Crystal record: NbRuAl (Amm2)

This crystal was built from TiRuAl (Amm2; itself made from TiCuAl by substitution) by replacing Ti by Nb.

r2SCAN: meta-GGA DFT (VASP), gave the structure
PBEsol: plane-wave DFT (VASP), relaxed for itself
PET-MAD-S 1.6: machine-learned potential, relaxed for itself
SCAN: meta-GGA DFT (VASP), relaxed for itself

Computing times, on virtual CPUs of a shared Intel Xeon server
Method | k-points | One run
r2SCAN (VASP) | 4×8×8 | not given
r2SCAN (GPAW) | 4×8×8 | 5.9 min on 8 CPUs
PBEsol (VASP) | 4×8×8 | not given
SCAN (VASP) | 4×8×8 | not given
PET-MAD-S 1.6 | n/a | under 1 s on 1 CPU
One run is the wall time to compute the 12-atom cell from scratch, at fixed geometry with those k-points, plus any analysis of its bands, orbitals and charges, which differs between methods.

The density of states is a broadened average over interpolated bands, and can be 20% or more from the value at the Fermi level itself.

data_NbRuAl
_symmetry_space_group_name_H-M 'Amm2'
_symmetry_Int_Tables_number 38
_cell_length_a 8.081
_cell_length_b 5.23
_cell_length_c 8.795
_cell_angle_alpha 90
_cell_angle_beta 90
_cell_angle_gamma 90
loop_
_atom_site_label
_atom_site_fract_x
_atom_site_fract_y
_atom_site_fract_z
Al1 0.2515 0 0.0062
Al2 0 0.242 0.4131
Nb1 0.2104 0 0.6645
Nb2 0.3194 0 0.3325
Ru1 0 0 0.1695
Ru2 0.5 0.2539 0.0831
Ru3 0.5 0 0.8317

Property | Method and value
Formation energy (eV/atom) | r2SCAN gives −0.405, PBEsol gives −0.337, PET-MAD-S 1.6 gives −0.408, SCAN gives −0.446
Volume per atom (Å³) | r2SCAN gives 15.49, PBEsol gives 15.28, PET-MAD-S 1.6 gives 15.46, SCAN gives 15.35
Bulk modulus (GPa) | PET-MAD-S 1.6 gives 183
Density of states within 0.4 eV of E_F (states/eV per atom) | r2SCAN gives 0.84, PBEsol gives 0.89, SCAN gives 0.82

It has no band gap in r2SCAN, and the states at the Fermi level are mainly Ru d and Nb d.

At 0 K, PET-MAD-S 1.6 finds no imaginary vibration in a supercell of 48 atoms.